Relaxed structures from a DFT study of Gd on Al's site in AlN (P63mc)

They can include metastable forms and reference structures, such as a clean host or a free molecule. Learned potentials proposed many of the starting structures, and made any amorphous part.

A periodic cell (Al31GdN32, charge -1, net moment 1 μB), relaxed in HSE06:
64
Lattice="7.7677 2.6908 -4.9791 -1.5535 8.0724 -4.9791 7.7677 2.6908 4.9791" pbc="T T T"
N 7.767 9.867 -8.054
N 4.653 9.873 -8.045
Al 3.126 8.949 -7.451
Al 6.205 8.988 -7.467
N 7.783 6.653 -5.632
N 3.158 8.959 -5.56
N 6.188 9.037 -5.574
N 9.363 9.014 -5.568
N 10.847 11.585 -5.568
N 4.657 6.269 -5.515
Gd 7.7 4.514 -5.161
Al 3.1 7.168 -4.973
Al 6.187 7.261 -4.972
Al 9.35 7.254 -4.963
Al 7.78 9.846 -4.989
Al 4.658 9.887 -4.954
Al 12.365 12.476 -4.963
Al 10.888 9.848 -4.945
N 1.535 4.478 -3.08
N 4.63 4.477 -3.064
N 10.864 4.469 -3.075
N 3.091 7.173 -3.085
N 6.195 7.189 -3.064
N 9.303 7.162 -3.066
N 12.351 7.171 -3.121
N 7.784 9.811 -3.106
N 4.647 9.869 -3.08
N 13.937 9.919 -3.121
N 10.897 9.842 -3.042
N 7.737 4.491 -2.866
Al 3.072 3.57 -2.49
Al 1.552 6.267 -2.479
Al 4.643 6.278 -2.502
Al 10.845 6.261 -2.488
Al 9.338 8.947 -2.473
Al 3.107 8.96 -2.479
Al 6.202 8.991 -2.49
Al 6.179 3.584 -2.434
Al 9.313 3.581 -2.45
Al 7.743 6.295 -2.434
Al 12.491 8.922 -2.441
N 1.805 0.74 -0.706
N 13.656 6.062 -0.653
N 3.079 3.566 -0.593
N 9.336 3.568 -0.56
N 4.652 6.272 -0.605
N 10.794 6.251 -0.595
N 9.346 8.914 -0.581
N 6.21 8.987 -0.593
N 6.178 3.594 -0.541
N 7.735 6.29 -0.541
Al 3.162 1.763 -0.002
Al 4.624 4.487 -0.008
Al 7.769 4.473 0
Al 10.889 4.467 -0.01
Al 12.331 7.14 0.007
Al 6.184 7.189 -0.008
Al 9.292 7.151 0.025
Al 7.812 9.817 -0.002
N 7.822 4.443 1.928
N 10.922 4.481 1.873
Al 9.403 3.529 2.421
Al 6.139 3.632 2.488
Al 7.682 6.305 2.487

A periodic cell (Al31GdN32, charge +1, net moment 1 μB), relaxed in HSE06:
64
Lattice="7.7677 2.6908 -4.9791 -1.5535 8.0724 -4.9791 7.7677 2.6908 4.9791" pbc="T T T"
N 4.652 9.891 -8.054
N 7.763 9.883 -8.042
Al 3.119 8.971 -7.472
Al 6.193 8.988 -7.461
N 0.399 8.738 -5.723
N 4.668 6.273 -5.557
N 7.746 6.517 -5.639
N 3.156 8.955 -5.576
N 6.195 9.017 -5.572
N 9.334 9.005 -5.569
N 10.849 11.63 -5.569
Gd 7.854 4.434 -5.073
Al 3.123 7.166 -4.976
Al 6.181 7.241 -4.968
Al 9.317 7.243 -4.97
Al 7.766 9.846 -4.983
Al 4.673 9.881 -4.96
Al 10.867 9.87 -4.965
Al 12.367 12.526 -4.97
N 1.559 4.505 -3.082
N 4.647 4.489 -3.063
N 10.857 4.479 -3.063
N 3.099 7.179 -3.088
N 6.203 7.183 -3.063
N 9.295 7.169 -3.075
N 12.38 7.196 -3.089
N 7.765 9.827 -3.096
N 4.646 9.85 -3.082
N 10.862 9.873 -3.068
N 13.939 9.896 -3.089
N 7.759 4.489 -2.846
Al 3.095 3.596 -2.485
Al -0.023 3.67 -2.528
Al 1.564 6.287 -2.476
Al 4.649 6.284 -2.49
Al 10.847 6.286 -2.482
Al 3.104 8.954 -2.477
Al 6.201 8.974 -2.485
Al 9.325 8.956 -2.493
Al 12.413 8.977 -2.478
Al 6.18 3.591 -2.417
Al 9.326 3.584 -2.384
Al 7.746 6.305 -2.417
N 13.763 6.177 -0.66
N 3.071 3.578 -0.579
N 4.641 6.289 -0.594
N 10.823 6.27 -0.593
N 9.357 8.933 -0.596
N 6.203 9.003 -0.579
N 6.172 3.598 -0.521
N 9.319 3.588 -0.497
N 7.737 6.308 -0.521
Al 3.254 1.825 0.043
Al 4.624 4.513 0.009
Al 7.739 4.5 0.018
Al 10.89 4.494 -0.004
Al 6.171 7.191 0.009
Al 9.313 7.156 0.019
Al 12.354 7.17 0.011
Al 7.813 9.722 0.043
N 10.907 4.505 1.883
N 7.76 4.488 2.004
Al 9.378 3.554 2.314
Al 6.131 3.564 2.451

A periodic cell (Al31GdN32, charge +2), relaxed in HSE06:
64
Lattice="7.7677 2.6908 -4.9791 -1.5535 8.0724 -4.9791 7.7677 2.6908 4.9791" pbc="T T T"
N 7.769 9.813 -8.07
N 4.632 9.725 -7.814
Al 3.065 8.884 -7.389
Al 6.237 8.925 -7.411
N 7.773 6.659 -5.719
Gd 7.836 4.516 -5.61
N 9.395 9.047 -5.58
N 4.713 6.244 -5.53
N 3.145 8.928 -5.52
N 6.243 9.012 -5.55
N 10.967 11.741 -5.53
Al 3.117 7.146 -4.963
Al 6.204 7.252 -4.963
Al 9.328 7.273 -4.976
Al 4.68 9.775 -5.022
Al 7.802 9.859 -5.02
Al 10.898 9.936 -4.94
Al 4.621 4.558 -4.698
Al 12.484 12.499 -4.703
N 6.326 3.664 -4.402
N 7.439 4.305 -3.247
N 1.571 4.513 -3.159
N 10.838 4.474 -3.057
N 9.282 7.108 -3.085
N 3.099 7.225 -3.074
N 6.162 7.209 -3.068
N 12.376 7.199 -3.132
N 7.782 9.807 -3.14
N 10.852 9.825 -3.05
N 4.661 9.875 -3.098
N 13.938 9.875 -3.138
N 4.51 4.544 -2.813
Al 9.312 3.502 -2.553
Al -0.004 3.772 -2.615
Al 7.676 6.292 -2.563
Al 1.592 6.289 -2.495
Al 10.879 6.271 -2.482
Al 9.317 8.913 -2.492
Al 3.121 9 -2.459
Al 6.207 9.009 -2.479
Al 12.424 8.956 -2.472
Al 6.005 3.474 -2.371
Al 3.006 3.558 -2.447
Al 4.61 6.353 -2.425
N 1.89 0.699 -0.734
N 7.773 6.267 -0.66
N 3.031 3.544 -0.561
N 9.336 3.611 -0.647
N 4.652 6.35 -0.563
N 10.985 6.298 -0.576
N 9.378 8.897 -0.611
N 6.22 9.032 -0.571
N 6.19 3.603 -0.381
Al 7.849 4.53 -0.052
Al 4.527 4.567 -0.081
Al 9.376 7.147 -0.058
Al 3.184 1.755 0.03
Al 10.937 4.513 -0.033
Al 6.208 7.206 -0.036
Al 7.856 9.788 -0.011
Al 6.177 3.607 1.693
N 10.929 4.493 1.85
N 7.817 4.514 1.928
Al 9.49 3.481 2.369

A periodic cell (Al31GdN32, charge -2), relaxed in HSE06:
64
Lattice="7.7677 2.6908 -4.9791 -1.5535 8.0724 -4.9791 7.7677 2.6908 4.9791" pbc="T T T"
N 7.768 9.873 -8.058
N 4.656 9.877 -8.036
Al 6.207 9.002 -7.465
Al 3.149 8.929 -7.442
N 7.791 6.685 -5.596
N 6.184 9.048 -5.567
N 9.378 9.016 -5.562
N 10.854 11.572 -5.562
N 4.633 6.283 -5.464
N 3.16 8.968 -5.548
Gd 7.678 4.528 -5.215
Al 3.085 7.177 -4.96
Al 6.181 7.265 -4.963
Al 9.361 7.258 -4.952
Al 7.791 9.841 -4.993
Al 12.368 12.466 -4.952
Al 10.905 9.838 -4.919
Al 4.657 9.909 -4.935
N 12.294 7.141 -3.164
N 13.935 9.984 -3.165
N 1.499 4.461 -3.067
N 4.608 4.481 -3.055
N 10.86 4.465 -3.079
N 3.073 7.184 -3.074
N 6.182 7.206 -3.055
N 9.299 7.157 -3.057
N 7.81 9.79 -3.111
N 4.644 9.909 -3.067
N 10.933 9.821 -3.018
N 7.728 4.496 -2.897
Al 3.045 3.56 -2.5
Al 6.17 3.591 -2.452
Al 9.308 3.584 -2.472
Al 1.541 6.25 -2.474
Al 4.628 6.286 -2.509
Al 7.733 6.298 -2.452
Al 10.833 6.252 -2.486
Al 9.367 8.936 -2.463
Al 3.115 8.977 -2.474
Al 6.197 9.02 -2.5
Al 12.621 8.847 -2.393
N 1.81 0.737 -0.71
N 3.069 3.557 -0.609
N 6.181 3.602 -0.562
N 9.353 3.558 -0.592
N 13.633 6.039 -0.616
N 10.782 6.248 -0.589
N 4.655 6.27 -0.616
N 7.729 6.283 -0.562
N 9.339 8.908 -0.569
N 6.211 9 -0.609
Al 3.158 1.767 -0.003
Al 4.616 4.48 -0.028
Al 7.788 4.462 -0.018
Al 10.899 4.46 -0.014
Al 9.273 7.141 0.044
Al 12.325 7.143 0.017
Al 6.186 7.199 -0.028
Al 7.807 9.819 -0.003
N 7.911 4.392 1.862
N 10.952 4.468 1.868
Al 9.44 3.508 2.41
Al 6.146 3.777 2.524
Al 7.561 6.228 2.523

A periodic cell (Al31GdN32, charge -4, net moment 2 μB), relaxed in HSE06:
64
Lattice="7.7677 2.6908 -4.9791 -1.5535 8.0724 -4.9791 7.7677 2.6908 4.9791" pbc="T T T"
N 4.602 9.844 -7.971
N 7.794 9.683 -7.812
Al 3.017 8.989 -7.397
Al 6.171 8.953 -7.413
N 7.703 6.607 -5.711
N 4.616 6.304 -5.533
N 9.415 8.923 -5.501
N 3.064 8.982 -5.492
N 6.117 9.008 -5.541
N 10.961 11.602 -5.501
Al 7.784 9.8 -5.103
Gd 7.929 4.391 -4.979
Al 6.173 7.235 -4.976
Al 9.316 7.085 -4.916
Al 3.049 7.208 -4.924
Al 4.597 9.868 -4.937
Al 10.893 9.856 -4.911
Al 12.504 12.606 -4.916
Al -0.022 7.364 -4.848
N 7.751 9.791 -3.227
N 1.581 4.46 -3.073
N 4.659 4.489 -3.075
N 6.209 7.175 -3.074
N 12.371 7.245 -3.097
N 4.695 9.854 -3.073
N 13.893 9.88 -3.097
N 3.12 7.167 -3.029
N 9.311 7.237 -2.992
N 10.837 9.888 -3.011
N 11.046 4.552 -2.832
Al 9.377 3.555 -2.654
N 7.708 4.519 -2.588
Al 3.106 3.55 -2.487
Al 4.675 6.27 -2.472
Al 6.247 8.989 -2.487
Al 12.385 8.994 -2.451
Al 6.173 3.559 -2.403
Al 1.599 6.203 -2.391
Al 7.772 6.328 -2.403
Al 10.867 6.323 -2.434
Al 3.195 8.966 -2.391
Al 9.26 9.037 -2.418
N 1.822 0.741 -1.101
N 13.664 6.169 -0.731
N 3.135 3.577 -0.611
N 4.668 6.274 -0.582
N 10.792 6.342 -0.562
N 6.237 8.95 -0.61
N 6.134 3.566 -0.513
N 9.374 3.557 -0.541
N 7.746 6.359 -0.513
N 9.288 9 -0.513
Al 7.76 4.489 -0.203
Al 10.94 4.502 -0.125
Al 4.614 4.49 0.01
Al 6.186 7.213 0.01
Al 9.288 7.229 0.042
Al 12.355 7.18 0.003
Al 2.934 1.718 0.131
N 7.703 4.522 1.813
N 10.932 4.536 1.752
Al 9.335 3.579 2.138
Al 6.147 3.594 2.429
Al 7.728 6.333 2.428

A periodic cell (Al31GdN32, charge -3, net moment 3 μB), relaxed in HSE06:
64
Lattice="7.7677 2.6908 -4.9791 -1.5535 8.0724 -4.9791 7.7677 2.6908 4.9791" pbc="T T T"
N 4.651 9.842 -8.046
N 7.766 9.84 -8.041
Al 6.21 8.955 -7.457
Al 3.102 8.946 -7.45
N 7.739 6.697 -5.566
N 3.188 8.957 -5.564
N 9.374 9.013 -5.566
N 6.185 9.061 -5.572
N 10.853 11.576 -5.566
N 4.651 6.272 -5.508
Gd 7.765 4.474 -5.224
Al 3.09 7.174 -4.973
Al 9.333 7.25 -4.956
Al 4.662 9.912 -4.957
Al 7.785 9.86 -4.978
Al 12.36 12.493 -4.956
Al 6.165 7.292 -4.939
Al 10.893 9.845 -4.933
N 1.526 4.495 -3.09
N 10.887 4.483 -3.062
N 3.081 7.18 -3.078
N 9.328 7.179 -3.067
N 12.4 7.163 -3.092
N 7.799 9.841 -3.105
N 4.629 9.868 -3.09
N 13.969 9.881 -3.091
N 4.579 4.485 -3.044
N 6.165 7.23 -3.044
N 10.908 9.836 -3.036
N 7.739 4.49 -2.822
Al 6.147 3.572 -2.495
Al 9.333 3.57 -2.491
Al 1.548 6.255 -2.472
Al 4.634 6.284 -2.482
Al 7.738 6.328 -2.495
Al 10.875 6.273 -2.478
Al 3.115 8.97 -2.472
Al 9.33 8.969 -2.471
Al 2.998 3.522 -2.448
Al 12.507 8.913 -2.433
Al 6.207 9.08 -2.448
N 1.919 0.674 -0.606
N 9.37 3.548 -0.628
N 6.131 3.577 -0.628
N 13.595 6.078 -0.588
N 10.77 6.241 -0.592
N 4.655 6.27 -0.585
N 7.726 6.339 -0.627
N 9.363 8.889 -0.585
N 3.087 3.576 -0.549
N 6.204 8.976 -0.55
Al 7.755 4.481 -0.219
Al 3.199 1.766 0.019
Al 4.643 4.481 0.017
Al 10.878 4.456 0.001
Al 9.272 7.134 0.022
Al 12.293 7.143 0.04
Al 6.199 7.176 0.017
Al 7.828 9.784 0.019
N 7.765 4.475 1.597
N 10.903 4.455 1.874
Al 6.28 3.635 2.524
Al 9.248 3.619 2.507
Al 7.75 6.181 2.524

A periodic cell (Al31GdN32), relaxed in DD-RSH-CAM:
64
Lattice="7.7677 2.6908 -4.9791 -1.5535 8.0724 -4.9791 7.7677 2.6908 4.9791" pbc="T T T"
N 4.659 9.887 -8.06
N 7.776 9.874 -8.052
Al 3.119 8.969 -7.462
Al 6.21 8.991 -7.47
N 7.759 6.572 -5.671
N 4.68 6.266 -5.558
N 3.17 8.957 -5.571
N 6.202 9.03 -5.578
N 9.349 9.009 -5.572
N 10.853 11.615 -5.572
Gd 7.767 4.483 -5.026
Al 3.12 7.167 -4.986
Al 9.329 7.244 -4.985
Al 6.195 7.257 -4.984
Al 4.669 9.872 -4.963
Al 7.777 9.853 -4.974
Al 10.877 9.864 -4.967
Al 12.372 12.515 -4.985
N 1.575 4.501 -3.088
N 4.661 4.481 -3.072
N 10.871 4.472 -3.073
N 3.111 7.172 -3.092
N 6.217 7.175 -3.072
N 9.301 7.165 -3.081
N 12.383 7.193 -3.093
N 4.657 9.838 -3.088
N 7.772 9.829 -3.094
N 10.871 9.868 -3.068
N 13.943 9.895 -3.093
N 7.765 4.485 -2.786
Al 3.103 3.584 -2.484
Al -0.01 3.666 -2.539
Al 1.568 6.284 -2.484
Al 4.659 6.278 -2.497
Al 10.853 6.27 -2.49
Al 3.108 8.953 -2.484
Al 6.214 8.973 -2.484
Al 9.327 8.957 -2.483
Al 12.422 8.971 -2.481
Al 6.187 3.581 -2.398
Al 9.342 3.575 -2.394
Al 7.759 6.304 -2.398
N 1.813 0.746 -0.694
N 13.723 6.137 -0.692
N 3.086 3.575 -0.582
N 4.653 6.282 -0.597
N 10.815 6.257 -0.598
N 9.362 8.919 -0.592
N 6.214 8.992 -0.583
N 6.175 3.591 -0.511
N 9.335 3.579 -0.509
N 7.744 6.309 -0.511
Al 3.185 1.764 -0.004
Al 4.626 4.5 0.009
Al 7.758 4.489 0.014
Al 10.89 4.481 0.005
Al 12.347 7.15 -0.005
Al 6.183 7.196 0.01
Al 9.32 7.164 0.016
Al 7.831 9.813 -0.004
N 10.908 4.498 1.885
N 7.761 4.487 1.984
Al 9.387 3.549 2.436
Al 6.141 3.555 2.44

A periodic cell (Al31GdN32, charge -1, net moment 1 μB), relaxed in DD-RSH-CAM:
64
Lattice="7.7677 2.6908 -4.9791 -1.5535 8.0724 -4.9791 7.7677 2.6908 4.9791" pbc="T T T"
N 7.767 9.868 -8.055
N 4.653 9.873 -8.046
Al 3.126 8.949 -7.452
Al 6.204 8.989 -7.468
N 7.783 6.659 -5.635
N 3.158 8.959 -5.561
N 6.188 9.038 -5.575
N 9.363 9.015 -5.569
N 10.846 11.585 -5.569
N 4.655 6.27 -5.516
Gd 7.7 4.514 -5.157
Al 3.1 7.168 -4.973
Al 6.188 7.262 -4.974
Al 9.349 7.257 -4.965
Al 7.78 9.846 -4.989
Al 4.658 9.886 -4.954
Al 12.362 12.476 -4.965
Al 10.887 9.849 -4.947
N 1.538 4.48 -3.081
N 4.631 4.477 -3.065
N 10.864 4.468 -3.076
N 3.092 7.173 -3.085
N 6.196 7.188 -3.065
N 9.302 7.162 -3.067
N 12.35 7.17 -3.121
N 7.784 9.81 -3.106
N 4.647 9.866 -3.081
N 13.937 9.92 -3.12
N 10.896 9.843 -3.044
N 7.738 4.491 -2.854
Al 3.074 3.571 -2.49
Al 1.552 6.268 -2.479
Al 4.643 6.277 -2.501
Al 10.844 6.261 -2.489
Al 9.338 8.946 -2.473
Al 3.106 8.959 -2.48
Al 6.203 8.99 -2.49
Al 6.179 3.583 -2.429
Al 9.314 3.581 -2.445
Al 7.744 6.295 -2.429
Al 12.49 8.922 -2.442
N 1.81 0.737 -0.709
N 13.651 6.058 -0.655
N 3.079 3.566 -0.593
N 9.337 3.567 -0.558
N 4.652 6.272 -0.604
N 10.793 6.25 -0.596
N 9.346 8.913 -0.582
N 6.209 8.988 -0.593
N 6.176 3.593 -0.538
N 7.735 6.292 -0.538
Al 3.163 1.761 -0.004
Al 4.623 4.487 -0.006
Al 7.769 4.473 0
Al 10.889 4.467 -0.009
Al 12.33 7.138 0.005
Al 6.184 7.19 -0.006
Al 9.294 7.151 0.025
Al 7.814 9.816 -0.004
N 7.822 4.442 1.928
N 10.922 4.482 1.873
Al 9.405 3.528 2.42
Al 6.136 3.629 2.487
Al 7.683 6.309 2.487

A periodic cell (Al31GdN32, charge -2), relaxed in DD-RSH-CAM:
64
Lattice="7.7677 2.6908 -4.9791 -1.5535 8.0724 -4.9791 7.7677 2.6908 4.9791" pbc="T T T"
N 7.767 9.874 -8.059
N 4.655 9.878 -8.037
Al 6.206 9.003 -7.467
Al 3.148 8.93 -7.443
N 7.791 6.692 -5.598
N 6.184 9.048 -5.569
N 9.378 9.017 -5.563
N 10.853 11.572 -5.563
N 4.632 6.284 -5.464
N 3.16 8.967 -5.55
Gd 7.678 4.528 -5.211
Al 3.086 7.176 -4.96
Al 6.182 7.266 -4.964
Al 9.358 7.261 -4.954
Al 7.79 9.841 -4.992
Al 12.364 12.466 -4.954
Al 10.902 9.84 -4.923
Al 4.657 9.906 -4.936
N 12.293 7.14 -3.163
N 13.935 9.984 -3.163
N 1.505 4.464 -3.07
N 4.611 4.48 -3.055
N 10.859 4.464 -3.08
N 3.075 7.183 -3.074
N 6.184 7.204 -3.056
N 9.299 7.158 -3.058
N 7.809 9.791 -3.111
N 4.644 9.902 -3.069
N 10.928 9.824 -3.022
N 7.729 4.495 -2.882
Al 3.048 3.562 -2.499
Al 9.31 3.583 -2.466
Al 1.542 6.253 -2.475
Al 4.629 6.285 -2.508
Al 10.832 6.252 -2.488
Al 9.366 8.936 -2.464
Al 3.114 8.976 -2.475
Al 6.197 9.017 -2.499
Al 6.171 3.589 -2.446
Al 7.734 6.298 -2.446
Al 12.619 8.848 -2.394
N 1.815 0.734 -0.715
N 3.068 3.558 -0.609
N 6.179 3.601 -0.557
N 9.354 3.557 -0.589
N 13.627 6.036 -0.619
N 10.782 6.248 -0.59
N 4.655 6.271 -0.614
N 7.73 6.286 -0.558
N 9.34 8.908 -0.571
N 6.211 9 -0.609
Al 3.16 1.764 -0.006
Al 4.614 4.48 -0.025
Al 7.789 4.462 -0.018
Al 10.899 4.461 -0.013
Al 9.276 7.142 0.043
Al 12.324 7.141 0.016
Al 6.186 7.2 -0.025
Al 7.809 9.818 -0.006
N 7.911 4.392 1.863
N 10.951 4.47 1.868
Al 9.441 3.507 2.407
Al 6.143 3.772 2.523
Al 7.564 6.233 2.522

A periodic cell (Al31GdN32, charge +1, net moment 1 μB), relaxed in DD-RSH-CAM:
64
Lattice="7.7677 2.6908 -4.9791 -1.5535 8.0724 -4.9791 7.7677 2.6908 4.9791" pbc="T T T"
N 4.65 9.89 -8.054
N 7.761 9.882 -8.043
Al 3.117 8.971 -7.47
Al 6.191 8.989 -7.46
N 0.393 8.741 -5.722
N 4.666 6.274 -5.556
N 7.747 6.522 -5.641
N 3.155 8.958 -5.574
N 6.195 9.017 -5.572
N 9.336 9.005 -5.57
N 10.85 11.628 -5.57
Gd 7.856 4.433 -5.07
Al 3.119 7.168 -4.976
Al 6.182 7.242 -4.97
Al 9.316 7.245 -4.971
Al 7.767 9.843 -4.985
Al 4.674 9.878 -4.961
Al 10.867 9.87 -4.964
Al 12.364 12.525 -4.972
N 1.559 4.505 -3.083
N 4.648 4.488 -3.064
N 10.857 4.481 -3.064
N 3.101 7.178 -3.088
N 6.204 7.183 -3.064
N 9.294 7.172 -3.075
N 12.38 7.195 -3.089
N 4.645 9.849 -3.083
N 7.764 9.828 -3.1
N 10.863 9.872 -3.067
N 13.94 9.897 -3.089
N 7.759 4.489 -2.836
Al 3.095 3.594 -2.486
Al -0.021 3.671 -2.527
Al 1.566 6.288 -2.477
Al 4.65 6.284 -2.49
Al 10.845 6.288 -2.481
Al 3.105 8.952 -2.477
Al 6.202 8.975 -2.486
Al 9.324 8.959 -2.491
Al 12.414 8.977 -2.477
Al 6.179 3.59 -2.413
Al 9.328 3.583 -2.379
Al 7.748 6.306 -2.413
N 13.759 6.173 -0.662
N 3.072 3.578 -0.579
N 4.641 6.289 -0.594
N 10.823 6.27 -0.593
N 9.354 8.932 -0.595
N 6.204 9.003 -0.579
N 6.17 3.596 -0.519
N 9.321 3.587 -0.494
N 7.737 6.311 -0.519
Al 3.258 1.827 0.044
Al 4.624 4.514 0.01
Al 7.739 4.5 0.012
Al 10.894 4.495 -0.006
Al 6.169 7.191 0.01
Al 9.316 7.157 0.018
Al 12.353 7.168 0.009
Al 7.813 9.718 0.044
N 10.906 4.505 1.879
N 7.762 4.487 2.001
Al 9.38 3.553 2.304
Al 6.13 3.563 2.452

A periodic cell (Al31GdN32, charge +2), relaxed in DD-RSH-CAM:
64
Lattice="7.7677 2.6908 -4.9791 -1.5535 8.0724 -4.9791 7.7677 2.6908 4.9791" pbc="T T T"
N 7.771 9.814 -8.069
N 4.633 9.723 -7.818
Al 3.068 8.883 -7.39
Al 6.237 8.926 -7.41
N 7.771 6.662 -5.72
Gd 7.837 4.516 -5.598
N 6.242 9.012 -5.551
N 9.393 9.047 -5.581
N 4.712 6.245 -5.53
N 3.147 8.926 -5.522
N 10.965 11.74 -5.532
Al 3.118 7.146 -4.962
Al 6.204 7.253 -4.964
Al 9.327 7.274 -4.978
Al 4.68 9.775 -5.022
Al 7.801 9.858 -5.017
Al 10.896 9.935 -4.941
Al 4.618 4.559 -4.7
Al 12.483 12.497 -4.704
N 6.312 3.656 -4.411
N 7.436 4.307 -3.244
N 1.57 4.513 -3.157
N 10.841 4.474 -3.06
N 9.282 7.11 -3.087
N 3.099 7.224 -3.074
N 6.163 7.211 -3.068
N 12.375 7.199 -3.134
N 7.783 9.807 -3.139
N 10.853 9.825 -3.051
N 4.662 9.875 -3.101
N 13.939 9.876 -3.138
N 4.507 4.546 -2.818
Al -0.005 3.773 -2.612
Al 7.678 6.305 -2.556
Al 9.327 3.497 -2.544
Al 1.593 6.288 -2.495
Al 10.879 6.27 -2.484
Al 9.319 8.914 -2.491
Al 3.124 9.001 -2.46
Al 6.206 9.011 -2.48
Al 12.424 8.955 -2.473
Al 6.006 3.475 -2.386
Al 3.007 3.56 -2.447
Al 4.61 6.352 -2.424
N 1.892 0.695 -0.736
N 7.772 6.269 -0.659
N 3.028 3.544 -0.563
N 9.337 3.611 -0.646
N 4.652 6.347 -0.564
N 10.98 6.296 -0.576
N 9.378 8.896 -0.611
N 6.22 9.032 -0.571
N 6.19 3.603 -0.375
Al 4.526 4.565 -0.079
Al 9.376 7.149 -0.054
Al 3.185 1.752 0.026
Al 7.851 4.532 -0.049
Al 10.939 4.514 -0.029
Al 6.206 7.206 -0.033
Al 7.856 9.788 -0.012
Al 6.179 3.608 1.689
N 7.816 4.515 1.93
N 10.929 4.492 1.852
Al 9.492 3.479 2.372

A periodic cell (Al31GdN32, charge -4, net moment 2 μB), relaxed in DD-RSH-CAM:
64
Lattice="7.7677 2.6908 -4.9791 -1.5535 8.0724 -4.9791 7.7677 2.6908 4.9791" pbc="T T T"
N 4.605 9.847 -7.972
N 7.794 9.684 -7.814
Al 3.022 8.988 -7.4
Al 6.173 8.954 -7.413
N 7.704 6.622 -5.714
N 4.618 6.302 -5.535
N 9.413 8.929 -5.502
N 3.07 8.98 -5.494
N 6.119 9.011 -5.541
N 10.955 11.6 -5.502
Al 7.784 9.803 -5.096
Gd 7.924 4.394 -4.984
Al 6.174 7.239 -4.978
Al 9.315 7.093 -4.92
Al 3.052 7.207 -4.925
Al -0.018 7.357 -4.854
Al 4.599 9.867 -4.937
Al 10.892 9.856 -4.914
Al 12.496 12.603 -4.92
N 7.752 9.79 -3.222
N 1.581 4.463 -3.075
N 4.66 4.488 -3.076
N 6.21 7.174 -3.076
N 12.37 7.244 -3.098
N 4.693 9.853 -3.074
N 13.893 9.882 -3.098
N 3.121 7.167 -3.03
N 9.31 7.234 -2.993
N 10.838 9.887 -3.014
N 11.046 4.552 -2.834
Al 9.377 3.555 -2.648
N 7.708 4.519 -2.578
Al 3.106 3.553 -2.489
Al 4.675 6.27 -2.473
Al 6.244 8.988 -2.489
Al 12.386 8.993 -2.454
Al 6.174 3.561 -2.399
Al 1.597 6.205 -2.391
Al 7.771 6.326 -2.399
Al 10.866 6.321 -2.434
Al 3.192 8.967 -2.391
Al 9.263 9.033 -2.421
N 1.833 0.735 -1.098
N 13.652 6.161 -0.734
N 3.134 3.583 -0.613
N 4.668 6.274 -0.582
N 10.79 6.339 -0.562
N 6.231 8.948 -0.613
N 6.134 3.565 -0.511
N 9.372 3.558 -0.534
N 7.746 6.359 -0.511
N 9.293 8.995 -0.515
Al 7.759 4.489 -0.198
Al 10.937 4.502 -0.117
Al 4.614 4.49 0.01
Al 6.186 7.212 0.01
Al 9.289 7.228 0.042
Al 12.352 7.177 0.001
Al 2.941 1.719 0.125
N 7.704 4.521 1.82
N 10.932 4.536 1.757
Al 9.338 3.578 2.148
Al 6.143 3.592 2.43
Al 7.728 6.338 2.43

A periodic cell (Al31GdN32, charge -3, net moment 3 μB), relaxed in DD-RSH-CAM:
64
Lattice="7.7677 2.6908 -4.9791 -1.5535 8.0724 -4.9791 7.7677 2.6908 4.9791" pbc="T T T"
N 4.65 9.844 -8.047
N 7.768 9.841 -8.042
Al 6.21 8.96 -7.457
Al 3.103 8.946 -7.449
N 7.739 6.704 -5.574
N 3.187 8.958 -5.564
N 9.375 9.011 -5.564
N 6.184 9.059 -5.571
N 10.855 11.576 -5.564
N 4.649 6.274 -5.513
Gd 7.763 4.476 -5.196
Al 3.09 7.174 -4.973
Al 9.329 7.249 -4.957
Al 4.662 9.909 -4.959
Al 7.785 9.858 -4.979
Al 12.359 12.497 -4.958
Al 6.169 7.289 -4.942
Al 10.892 9.845 -4.937
N 1.531 4.498 -3.093
N 10.888 4.481 -3.062
N 3.084 7.178 -3.079
N 9.326 7.179 -3.067
N 12.392 7.165 -3.094
N 7.798 9.835 -3.107
N 4.628 9.862 -3.093
N 13.964 9.886 -3.094
N 4.582 4.483 -3.045
N 6.167 7.228 -3.045
N 10.906 9.837 -3.04
N 7.742 4.489 -2.798
Al 3.001 3.524 -2.45
Al 6.149 3.572 -2.488
Al 9.334 3.569 -2.482
Al 1.549 6.256 -2.471
Al 4.636 6.282 -2.485
Al 7.739 6.326 -2.488
Al 10.871 6.271 -2.478
Al 3.115 8.968 -2.471
Al 9.33 8.968 -2.47
Al 6.207 9.076 -2.451
Al 12.503 8.915 -2.437
N 1.924 0.672 -0.612
N 9.372 3.547 -0.622
N 3.087 3.576 -0.552
N 6.13 3.575 -0.622
N 13.589 6.073 -0.595
N 10.771 6.243 -0.592
N 4.654 6.271 -0.587
N 7.726 6.341 -0.622
N 9.361 8.889 -0.584
N 6.205 8.976 -0.552
Al 7.755 4.481 -0.212
Al 3.197 1.763 0.017
Al 4.641 4.482 0.016
Al 10.88 4.457 0
Al 9.275 7.136 0.02
Al 12.297 7.141 0.037
Al 6.197 7.177 0.016
Al 7.83 9.788 0.017
N 7.764 4.475 1.603
N 10.908 4.457 1.872
Al 6.27 3.63 2.517
Al 9.255 3.615 2.5
Al 7.749 6.191 2.518
